Relaxed structures: ZnSiO3

In ZnSiO3, one Zn atom in 8 was replaced by Na or Ta. All runs used one cell of 40 atoms, in which the atoms and the lattice relaxed.

Na substituting for Zn in ZnSiO3 (R-3), 1 in 8, spin-polarized, relaxed in r2SCAN:
{"group": "R3", "cell": {"a": 9.512, "c": 13.836}, "sites": [["Na", "3a", 0, 0, 0.1392], ["O", "9b", 0.0036, 0.6916, 0.0733], ["O", "9b", 0.0058, 0.2, 0.0685], ["O", "9b", 0.0182, 0.1605, 0.7374], ["O", "9b", 0.0222, 0.8507, 0.5951], ["O", "9b", 0.0224, 0.3507, 0.5912], ["O", "9b", 0.1478, 0.6713, 0.5958], ["O", "9b", 0.1643, 0.1451, 0.2655], ["O", "9b", 0.1692, 0.0218, 0.4061], ["Si", "3a", 0, 0, 0.3406], ["Si", "3a", 0, 0, 0.6595], ["Si", "9b", 0.0005, 0.499, 0.3398], ["Si", "9b", 0.1654, 0.334, 0.9939], ["Zn", "3a", 0, 0, 0.8688], ["Zn", "9b", 0.0052, 0.5042, 0.8652], ["Zn", "9b", 0.1664, 0.3338, 0.4654]]}

Na substituting for Zn in ZnSiO3 (R-3), 1 in 8, spin-polarized, relaxed in PBEsol:
{"group": "R3", "cell": {"a": 9.535, "c": 13.83}, "sites": [["Na", "3a", 0, 0, 0.1385], ["O", "9b", 0.0037, 0.6917, 0.0736], ["O", "9b", 0.006, 0.2004, 0.069], ["O", "9b", 0.018, 0.1602, 0.7377], ["O", "9b", 0.0224, 0.3506, 0.5907], ["O", "9b", 0.0225, 0.8507, 0.5948], ["O", "9b", 0.148, 0.6715, 0.5955], ["O", "9b", 0.1641, 0.1453, 0.2653], ["O", "9b", 0.1693, 0.0218, 0.4065], ["Si", "3a", 0, 0, 0.3406], ["Si", "3a", 0, 0, 0.6595], ["Si", "9b", 0.0004, 0.4985, 0.3396], ["Si", "9b", 0.1654, 0.3341, 0.9941], ["Zn", "3a", 0, 0, 0.8692], ["Zn", "9b", 0.0047, 0.504, 0.8657], ["Zn", "9b", 0.1666, 0.334, 0.4649]]}

Na substituting for Zn in ZnSiO3 (R-3), 1 in 8, spin-polarized, relaxed in r2SCAN+D3(BJ)-ATM:
{"group": "R3", "cell": {"a": 9.496, "c": 13.792}, "sites": [["Na", "3a", 0, 0, 0.1392], ["O", "9b", 0.0035, 0.6915, 0.0735], ["O", "9b", 0.0058, 0.1999, 0.0688], ["O", "9b", 0.0182, 0.1604, 0.7375], ["O", "9b", 0.0222, 0.8506, 0.5949], ["O", "9b", 0.0224, 0.3507, 0.5911], ["O", "9b", 0.1479, 0.6713, 0.5957], ["O", "9b", 0.1643, 0.1452, 0.2654], ["O", "9b", 0.1693, 0.0218, 0.4063], ["Si", "3a", 0, 0, 0.3406], ["Si", "3a", 0, 0, 0.6593], ["Si", "9b", 0.0005, 0.499, 0.3399], ["Si", "9b", 0.1654, 0.334, 0.9938], ["Zn", "3a", 0, 0, 0.8683], ["Zn", "9b", 0.0054, 0.5042, 0.8648], ["Zn", "9b", 0.1664, 0.3337, 0.4658]]}

Ta substituting for Zn in ZnSiO3 (R-3), 1 in 8, spin-polarized, relaxed in r2SCAN:
{"group": "R3", "cell": {"a": 9.468, "c": 14.275}, "sites": [["O", "9b", 0.0001, 0.1783, 0.0591], ["O", "9b", 0.0037, 0.6923, 0.0663], ["O", "9b", 0.02, 0.3511, 0.5949], ["O", "9b", 0.0214, 0.1643, 0.7352], ["O", "9b", 0.023, 0.8535, 0.5957], ["O", "9b", 0.1411, 0.67, 0.5886], ["O", "9b", 0.1587, 0.1395, 0.2731], ["O", "9b", 0.1757, 0.0247, 0.4122], ["Si", "3a", 0, 0, 0.3552], ["Si", "3a", 0, 0, 0.6614], ["Si", "9b", 0.0007, 0.501, 0.334], ["Si", "9b", 0.0032, 0.5002, 0.6609], ["Ta", "3a", 0, 0, 0.1548], ["Zn", "3a", 0, 0, 0.8727], ["Zn", "9b", 0.1658, 0.8249, 0.4627], ["Zn", "9b", 0.1659, 0.8311, 0.2025]]}

Ta substituting for Zn in ZnSiO3 (R-3), 1 in 8, spin-polarized, relaxed in PBEsol:
{"group": "R3", "cell": {"a": 9.488, "c": 14.272}, "sites": [["O", "9b", 0.0042, 0.692, 0.0662], ["O", "9b", 0.0207, 0.3512, 0.5952], ["O", "9b", 0.0218, 0.1645, 0.7357], ["O", "9b", 0.0229, 0.8535, 0.5954], ["O", "9b", 0.141, 0.6698, 0.5882], ["O", "9b", 0.157, 0.4901, 0.7264], ["O", "9b", 0.1583, 0.1381, 0.2719], ["O", "9b", 0.1762, 0.0247, 0.4122], ["Si", "3a", 0, 0, 0.3551], ["Si", "3a", 0, 0, 0.6617], ["Si", "9b", 0.0006, 0.5014, 0.3339], ["Si", "9b", 0.0032, 0.4998, 0.661], ["Ta", "3a", 0, 0, 0.1545], ["Zn", "3a", 0, 0, 0.8733], ["Zn", "9b", 0.1658, 0.8246, 0.4625], ["Zn", "9b", 0.166, 0.8312, 0.2034]]}

Ta substituting for Zn in ZnSiO3 (R-3), 1 in 8, spin-polarized, relaxed in r2SCAN+D3(BJ)-ATM:
{"group": "R3", "cell": {"a": 9.451, "c": 14.229}, "sites": [["O", "9b", 0.0002, 0.1785, 0.0592], ["O", "9b", 0.0037, 0.6923, 0.0666], ["O", "9b", 0.02, 0.351, 0.5947], ["O", "9b", 0.0213, 0.1642, 0.7354], ["O", "9b", 0.0229, 0.8534, 0.5955], ["O", "9b", 0.1412, 0.67, 0.5885], ["O", "9b", 0.1588, 0.1398, 0.2731], ["O", "9b", 0.1757, 0.0246, 0.4124], ["Si", "3a", 0, 0, 0.3553], ["Si", "3a", 0, 0, 0.6612], ["Si", "9b", 0.0007, 0.501, 0.3341], ["Si", "9b", 0.0032, 0.5002, 0.6608], ["Ta", "3a", 0, 0, 0.1549], ["Zn", "3a", 0, 0, 0.8716], ["Zn", "9b", 0.1656, 0.831, 0.202], ["Zn", "9b", 0.1658, 0.8251, 0.4633]]}
